Orthorhombic Ge5Si4C from first principles

The starting structure is that of Si (Fd-3m), with 1/2 of the Si replaced by Ge and 1/10 of the Si replaced by C in one ordered arrangement.

How was it computed?
VASP relaxed the cell in r2SCAN, with PBE PAW potentials (C, Si, Ge_d), a 520 eV cutoff, Gaussian smearing of 0.1 eV. A copy was also relaxed with the machine-learned potential MACE-MPA-0.

Computing times, on virtual CPUs of a shared Intel Xeon server
Method | k-points | One run
r2SCAN (VASP) | 8×8×8 | 3.4 min on 6 CPUs
HSE06 (VASP) | 8×8×8 | 2.4 h on 16 CPUs
MACE-MPA-0 | n/a | under 1 s on 1 CPU
One run is the wall time to compute the 10-atom cell from scratch, at fixed geometry with those k-points, plus any analysis of its bands, orbitals and charges, which differs between methods. HSE06 (VASP) takes its exact exchange from every second k-point along each axis.

The formation energy's elemental references include diamond-cubic C. The density of states is a broadened average over interpolated bands, and can be 20% or more from the value at the Fermi level itself.

What does the calculation predict?
Property | Method and value
Formation energy (eV/atom) | r2SCAN gives 0.228, MACE-MPA-0 gives 0.205
Volume per atom (Å³) | r2SCAN gives 19.18, MACE-MPA-0 gives 19.50
Bulk modulus (GPa) | MACE-MPA-0 gives 84
Density of states at E_F (states/eV per atom) | r2SCAN gives 0.04

It has no band gap in r2SCAN.

What is known of its stability?
At 0 K, MACE-MPA-0 finds no imaginary vibration in a supercell of 40 atoms. In r2SCAN it is unstable against its elements.

Where are the atoms?
Orthorhombic, Imm2 (No. 44), with a = 3.758 Å, b = 3.803 Å, c = 26.851 Å
C 2a (0, 0, 0.8948)
Si 2b (0, 1/2, 0.3600), 2a (0, 0, 0.3099), 2b (0, 1/2, 0.1530), 2a (0, 0, 0.7042)
Ge 2b (1/2, 0, 0.2569), 2b (1/2, 0, 0.0449), 2a (0, 0, 0.1005), 2b (1/2, 0, 0.4351), 2a (0, 0, 0.4907)